Relaxed structures: WO3

Hydrostatic pressure was applied to WO3. The atoms and the lattice relaxed at each pressure.

WO3 (P6/mmm), at 5 GPa, relaxed in PBE (VASP):
{"group": "P6/mmm", "cell": {"a": 7.385, "c": 3.806}, "sites": [["O", "3g", 0, 0.5, 0.5], ["O", "6l", 0.2129, 0.4258, 0], ["W", "3f", 0, 0.5, 0]]}

WO3 (P6/mmm), at 10 GPa, relaxed in PBE (VASP):
{"group": "P6/mmm", "cell": {"a": 7.317, "c": 3.781}, "sites": [["O", "3g", 0, 0.5, 0.5], ["O", "6l", 0.2112, 0.4225, 0], ["W", "3f", 0, 0.5, 0]]}

WO3 (P6/mmm), at 20 GPa, relaxed in PBE (VASP):
{"group": "P6/mmm", "cell": {"a": 7.194, "c": 3.737}, "sites": [["O", "3g", 0, 0.5, 0.5], ["O", "6l", 0.208, 0.416, 0], ["W", "3f", 0, 0.5, 0]]}
